Relaxed structures: Ca2NiAuN

In Ca2NiAuN, every Ni atom was replaced by Cu, Zn or Pt. Each began in the structure of Ca2NiAuN, and the atoms and the lattice relaxed within its symmetry.

Ca2NiAuN (P4/mmm), relaxed in LDA (VASP):
{"group": "P4/mmm", "cell": {"a": 4.887, "c": 3.528}, "sites": [["Au", "1c", 0.5, 0.5, 0], ["Ca", "2e", 0, 0.5, 0.5], ["N", "1b", 0, 0, 0.5], ["Ni", "1a", 0, 0, 0]]}

Ca2NiAuN (P4/mmm), relaxed in r2SCAN+rVV10 (our DFT code):
{"group": "P4/mmm", "cell": {"a": 4.967, "c": 3.572}, "sites": [["Au", "1c", 0.5, 0.5, 0], ["Ca", "2e", 0, 0.5, 0.5], ["N", "1b", 0, 0, 0.5], ["Ni", "1a", 0, 0, 0]]}

Ca2NiAuN (P4/mmm), relaxed in OFR2 (VASP):
{"group": "P4/mmm", "cell": {"a": 4.96, "c": 3.57}, "sites": [["Au", "1c", 0.5, 0.5, 0], ["Ca", "2e", 0, 0.5, 0.5], ["N", "1b", 0, 0, 0.5], ["Ni", "1a", 0, 0, 0]]}

Ca2NiAuN (P4/mmm), relaxed in HSE06 (our DFT code):
{"group": "P4/mmm", "cell": {"a": 5.005, "c": 3.621}, "sites": [["Au", "1c", 0.5, 0.5, 0], ["Ca", "2e", 0, 0.5, 0.5], ["N", "1b", 0, 0, 0.5], ["Ni", "1a", 0, 0, 0]]}

Ca2NiAuN (P4/mmm), relaxed in BLYP (SIESTA):
{"group": "P4/mmm", "cell": {"a": 5.097, "c": 3.669}, "sites": [["Au", "1c", 0.5, 0.5, 0], ["Ca", "2e", 0, 0.5, 0.5], ["N", "1b", 0, 0, 0.5], ["Ni", "1a", 0, 0, 0]]}

Ca2CuAuN (P4/mmm), relaxed in PBEsol (our DFT code):
{"group": "P4/mmm", "cell": {"a": 4.909, "c": 3.714}, "sites": [["Au", "1c", 0.5, 0.5, 0], ["Ca", "2e", 0, 0.5, 0.5], ["Cu", "1a", 0, 0, 0], ["N", "1b", 0, 0, 0.5]]}

Ca2CuAuN (P4/mmm), relaxed in LDA (VASP):
{"group": "P4/mmm", "cell": {"a": 4.845, "c": 3.676}, "sites": [["Au", "1c", 0.5, 0.5, 0], ["Ca", "2e", 0, 0.5, 0.5], ["Cu", "1a", 0, 0, 0], ["N", "1b", 0, 0, 0.5]]}

Ca2CuAuN (P4/mmm), relaxed in r2SCAN+rVV10 (our DFT code):
{"group": "P4/mmm", "cell": {"a": 4.917, "c": 3.738}, "sites": [["Au", "1c", 0.5, 0.5, 0], ["Ca", "2e", 0, 0.5, 0.5], ["Cu", "1a", 0, 0, 0], ["N", "1b", 0, 0, 0.5]]}

Ca2CuAuN (P4/mmm), relaxed in OFR2 (VASP):
{"group": "P4/mmm", "cell": {"a": 4.911, "c": 3.734}, "sites": [["Au", "1c", 0.5, 0.5, 0], ["Ca", "2e", 0, 0.5, 0.5], ["Cu", "1a", 0, 0, 0], ["N", "1b", 0, 0, 0.5]]}

Ca2CuAuN (P4/mmm), relaxed in HSE06 (our DFT code):
{"group": "P4/mmm", "cell": {"a": 4.963, "c": 3.798}, "sites": [["Au", "1c", 0.5, 0.5, 0], ["Ca", "2e", 0, 0.5, 0.5], ["Cu", "1a", 0, 0, 0], ["N", "1b", 0, 0, 0.5]]}

Ca2CuAuN (P4/mmm), relaxed in BLYP (SIESTA):
{"group": "P4/mmm", "cell": {"a": 5.039, "c": 3.868}, "sites": [["Au", "1c", 0.5, 0.5, 0], ["Ca", "2e", 0, 0.5, 0.5], ["Cu", "1a", 0, 0, 0], ["N", "1b", 0, 0, 0.5]]}

Ca2ZnAuN (P4/mmm), relaxed in PBEsol (our DFT code):
{"group": "P4/mmm", "cell": {"a": 4.878, "c": 3.872}, "sites": [["Au", "1c", 0.5, 0.5, 0], ["Ca", "2e", 0, 0.5, 0.5], ["N", "1b", 0, 0, 0.5], ["Zn", "1a", 0, 0, 0]]}

Ca2ZnAuN (P4/mmm), relaxed in LDA (VASP):
{"group": "P4/mmm", "cell": {"a": 4.818, "c": 3.824}, "sites": [["Au", "1c", 0.5, 0.5, 0], ["Ca", "2e", 0, 0.5, 0.5], ["N", "1b", 0, 0, 0.5], ["Zn", "1a", 0, 0, 0]]}

Ca2ZnAuN (P4/mmm), relaxed in r2SCAN+rVV10 (our DFT code):
{"group": "P4/mmm", "cell": {"a": 4.893, "c": 3.886}, "sites": [["Au", "1c", 0.5, 0.5, 0], ["Ca", "2e", 0, 0.5, 0.5], ["N", "1b", 0, 0, 0.5], ["Zn", "1a", 0, 0, 0]]}

Ca2ZnAuN (P4/mmm), relaxed in OFR2 (VASP):
{"group": "P4/mmm", "cell": {"a": 4.882, "c": 3.891}, "sites": [["Au", "1c", 0.5, 0.5, 0], ["Ca", "2e", 0, 0.5, 0.5], ["N", "1b", 0, 0, 0.5], ["Zn", "1a", 0, 0, 0]]}

Ca2ZnAuN (P4/mmm), relaxed in HSE06 (our DFT code):
{"group": "P4/mmm", "cell": {"a": 4.929, "c": 3.965}, "sites": [["Au", "1c", 0.5, 0.5, 0], ["Ca", "2e", 0, 0.5, 0.5], ["N", "1b", 0, 0, 0.5], ["Zn", "1a", 0, 0, 0]]}

Ca2ZnAuN (P4/mmm), relaxed in BLYP (SIESTA):
{"group": "P4/mmm", "cell": {"a": 4.956, "c": 4.132}, "sites": [["Au", "1c", 0.5, 0.5, 0], ["Ca", "2e", 0, 0.5, 0.5], ["N", "1b", 0, 0, 0.5], ["Zn", "1a", 0, 0, 0]]}

Ca2PtAuN (P4/mmm), relaxed in LDA (VASP):
{"group": "P4/mmm", "cell": {"a": 4.876, "c": 3.808}, "sites": [["Au", "1c", 0.5, 0.5, 0], ["Ca", "2e", 0, 0.5, 0.5], ["N", "1b", 0, 0, 0.5], ["Pt", "1a", 0, 0, 0]]}

Ca2PtAuN (P4/mmm), relaxed in r2SCAN+rVV10 (our DFT code):
{"group": "P4/mmm", "cell": {"a": 4.953, "c": 3.852}, "sites": [["Au", "1c", 0.5, 0.5, 0], ["Ca", "2e", 0, 0.5, 0.5], ["N", "1b", 0, 0, 0.5], ["Pt", "1a", 0, 0, 0]]}

Ca2PtAuN (P4/mmm), relaxed in OFR2 (VASP):
{"group": "P4/mmm", "cell": {"a": 4.946, "c": 3.853}, "sites": [["Au", "1c", 0.5, 0.5, 0], ["Ca", "2e", 0, 0.5, 0.5], ["N", "1b", 0, 0, 0.5], ["Pt", "1a", 0, 0, 0]]}

Ca2PtAuN (P4/mmm), relaxed in BLYP (SIESTA):
{"group": "P4/mmm", "cell": {"a": 5.096, "c": 3.962}, "sites": [["Au", "1c", 0.5, 0.5, 0], ["Ca", "2e", 0, 0.5, 0.5], ["N", "1b", 0, 0, 0.5], ["Pt", "1a", 0, 0, 0]]}

Ca2PtAuN (P4/mmm), held on the lattice of Ca2NiAuN, relaxed in r2SCAN (our DFT code):
{"group": "P4/mmm", "cell": {"a": 4.996, "c": 3.58}, "sites": [["Au", "1c", 0.5, 0.5, 0], ["Ca", "2e", 0, 0.5, 0.5], ["N", "1b", 0, 0, 0.5], ["Pt", "1a", 0, 0, 0]]}

Ca2PtAuN (P4/mmm), held on the lattice of Ca2NiAuN, relaxed in PBEsol (our DFT code):
{"group": "P4/mmm", "cell": {"a": 4.956, "c": 3.555}, "sites": [["Au", "1c", 0.5, 0.5, 0], ["Ca", "2e", 0, 0.5, 0.5], ["N", "1b", 0, 0, 0.5], ["Pt", "1a", 0, 0, 0]]}

Ca2PtAuN (P4/mmm), held on the lattice of Ca2NiAuN, relaxed in LDA (VASP):
{"group": "P4/mmm", "cell": {"a": 4.887, "c": 3.528}, "sites": [["Au", "1c", 0.5, 0.5, 0], ["Ca", "2e", 0, 0.5, 0.5], ["N", "1b", 0, 0, 0.5], ["Pt", "1a", 0, 0, 0]]}

Ca2PtAuN (P4/mmm), held on the lattice of Ca2NiAuN, relaxed in r2SCAN+rVV10 (our DFT code):
{"group": "P4/mmm", "cell": {"a": 4.967, "c": 3.572}, "sites": [["Au", "1c", 0.5, 0.5, 0], ["Ca", "2e", 0, 0.5, 0.5], ["N", "1b", 0, 0, 0.5], ["Pt", "1a", 0, 0, 0]]}

Ca2PtAuN (P4/mmm), held on the lattice of Ca2NiAuN, relaxed in OFR2 (VASP):
{"group": "P4/mmm", "cell": {"a": 4.96, "c": 3.57}, "sites": [["Au", "1c", 0.5, 0.5, 0], ["Ca", "2e", 0, 0.5, 0.5], ["N", "1b", 0, 0, 0.5], ["Pt", "1a", 0, 0, 0]]}

Ca2PtAuN (P4/mmm), held on the lattice of Ca2NiAuN, relaxed in HSE06 (our DFT code):
{"group": "P4/mmm", "cell": {"a": 5.005, "c": 3.62}, "sites": [["Au", "1c", 0.5, 0.5, 0], ["Ca", "2e", 0, 0.5, 0.5], ["N", "1b", 0, 0, 0.5], ["Pt", "1a", 0, 0, 0]]}

Ca2PtAuN (P4/mmm), held on the lattice of Ca2NiAuN, relaxed in BLYP (SIESTA):
{"group": "P4/mmm", "cell": {"a": 5.097, "c": 3.669}, "sites": [["Au", "1c", 0.5, 0.5, 0], ["Ca", "2e", 0, 0.5, 0.5], ["N", "1b", 0, 0, 0.5], ["Pt", "1a", 0, 0, 0]]}
